Relaxed structures: SiGe3C4

One point defect at a time was put into SiGe3C4: Ge-on-C antisite (site 2 of 4); C vacancy (site 4 of 4). The perfect cell has 32 atoms. Its lattice was held, and the atoms relaxed.

A neutral Ge-on-C antisite (site 2 of 4) in SiGe3C4 (Cm), 32-atom cell, relaxed in r2SCAN (VASP):
32
Lattice="3.1849 -5.5165 -0.0009 -3.1849 -5.5165 -0.0009 -3.1849 -0.0016 -10.4864" pbc="T T T"
Ge -3.185 -7.192 -10.422
Ge -4.639 -4.676 -10.365
Ge -1.731 -4.676 -10.365
C -3.185 -7.378 -8.471
C -3.185 -1.896 -8.502
C -4.75 -4.566 -8.405
C -1.62 -4.566 -8.405
Si -3.185 -9.184 -7.882
Ge -4.779 -6.456 -7.825
Ge -1.591 -6.456 -7.825
Si -3.185 -3.671 -7.811
C 0 -3.661 -5.988
C -1.598 -6.451 -5.893
C -3.185 -3.665 -5.927
C -1.587 -0.934 -5.892
Ge -1.618 -10.124 -5.3
Ge -1.567 -4.607 -5.299
Ge -3.185 -7.36 -5.218
Ge 0 -7.329 -5.246
C 0 -7.271 -3.289
C -1.555 -4.665 -3.346
C 1.555 -4.665 -3.346
C 0 -1.791 -3.214
Ge 0 -9.206 -2.912
Si -1.585 -6.422 -2.626
Si 1.585 -6.422 -2.626
Ge 0 -3.695 -2.613
Ge 0 -9.204 -0.718
C -1.592 -6.422 -0.712
C 1.592 -6.422 -0.712
C 0 -3.684 -0.643
Ge 0 -1.838 -0.01

A neutral Ge-on-C antisite (site 2 of 4) in SiGe3C4 (Cm), 32-atom cell, relaxed in PBEsol (GPAW):
32
Lattice="3.1916 -5.5269 -0.0009 -3.1916 -5.5269 -0.0009 -3.1916 -0.0017 -10.5013" pbc="T T T"
Ge -3.192 -7.204 -10.437
Ge -4.646 -4.686 -10.373
Ge -1.737 -4.686 -10.373
C -3.192 -7.394 -8.484
C -3.192 -1.901 -8.515
C -4.76 -4.575 -8.41
C -1.623 -4.575 -8.41
Si -3.192 -9.201 -7.899
Ge -4.79 -6.471 -7.837
Ge -1.594 -6.471 -7.837
Si -3.192 -3.676 -7.819
C 0 -3.664 -6.001
C -1.603 -6.464 -5.9
C -3.192 -3.67 -5.93
C -1.589 -0.937 -5.899
Ge -1.624 -10.142 -5.312
Ge 0 -7.34 -5.251
Ge -1.568 -4.615 -5.311
Ge -3.192 -7.374 -5.221
C -1.554 -4.676 -3.353
C 1.554 -4.676 -3.353
C 0 -7.281 -3.29
C 0 -1.794 -3.216
Ge 0 -9.224 -2.934
Si -1.59 -6.434 -2.628
Si 1.59 -6.434 -2.628
Ge 0 -3.701 -2.615
Ge 0 -9.224 -0.728
C -1.599 -6.434 -0.716
C 1.599 -6.434 -0.716
C 0 -3.688 -0.645
Ge 0 -1.84 -0.011

A neutral C vacancy (site 4 of 4) in SiGe3C4 (Cm), 32-atom cell, relaxed in r2SCAN (VASP):
31
Lattice="3.1849 -5.5165 -0.0009 -3.1849 -5.5165 -0.0009 -3.1849 -0.0016 -10.4864" pbc="T T T"
Ge -4.777 -4.6 -10.478
Ge -1.592 -4.608 -10.478
C -3.192 -7.398 -8.509
C -4.777 -4.541 -8.482
C -1.592 -4.547 -8.484
C -3.178 -1.882 -8.508
Si -3.185 -9.182 -7.863
Ge -1.592 -6.44 -7.866
Si -3.185 -3.666 -7.863
Ge -4.777 -6.424 -7.843
C -3.177 -3.651 -5.963
C -0.008 -3.651 -5.963
C -1.592 -6.429 -5.905
C -1.592 -0.884 -5.873
Ge -1.592 -4.583 -5.279
Ge -1.592 -10.065 -5.169
Ge -3.191 -7.336 -5.247
Ge 0.006 -7.336 -5.247
C -0.013 -7.298 -3.251
C -1.592 -4.657 -3.292
C 0.013 -1.782 -3.251
Ge -0.011 -9.215 -2.644
Si 1.592 -6.593 -2.565
Si -1.592 -6.426 -2.62
Ge 0.011 -3.699 -2.644
C 0 -9.205 -0.669
C 1.592 -6.461 -0.699
C -1.592 -6.434 -0.718
C 0 -3.689 -0.668
Ge -0.011 -7.368 -0.005
Ge 0.011 -1.852 -0.004

A neutral C vacancy (site 4 of 4) in SiGe3C4 (Cm), 32-atom cell, relaxed in PBEsol (GPAW):
31
Lattice="3.1916 -5.5269 -0.0009 -3.1916 -5.5269 -0.0009 -3.1916 -0.0017 -10.5013" pbc="T T T"
Ge -4.787 -4.608 -10.495
Ge -1.596 -4.616 -10.49
C -3.2 -7.413 -8.521
C -1.596 -4.555 -8.493
C -4.787 -4.549 -8.495
C -3.183 -1.886 -8.52
Si -3.19 -9.201 -7.874
Ge -1.596 -6.454 -7.88
Ge -4.787 -6.434 -7.853
Si -3.193 -3.674 -7.873
C -3.187 -3.66 -5.968
C -0.004 -3.66 -5.968
C -1.596 -6.442 -5.914
C -1.596 -0.882 -5.876
Ge -3.197 -7.351 -5.253
Ge 0.005 -7.351 -5.253
Ge -1.596 -4.592 -5.286
Ge -1.596 -10.083 -5.159
C -0.015 -7.313 -3.256
C -1.596 -4.666 -3.298
C 0.015 -1.787 -3.255
Ge -0.019 -9.236 -2.654
Ge 0.019 -3.71 -2.653
Si 1.596 -6.595 -2.575
Si -1.596 -6.439 -2.625
C -0.001 -9.223 -0.674
C 1.596 -6.471 -0.702
C -1.596 -6.445 -0.721
C 0.001 -3.696 -0.674
Ge -0.011 -7.381 -0.008
Ge 0.011 -1.855 -0.007
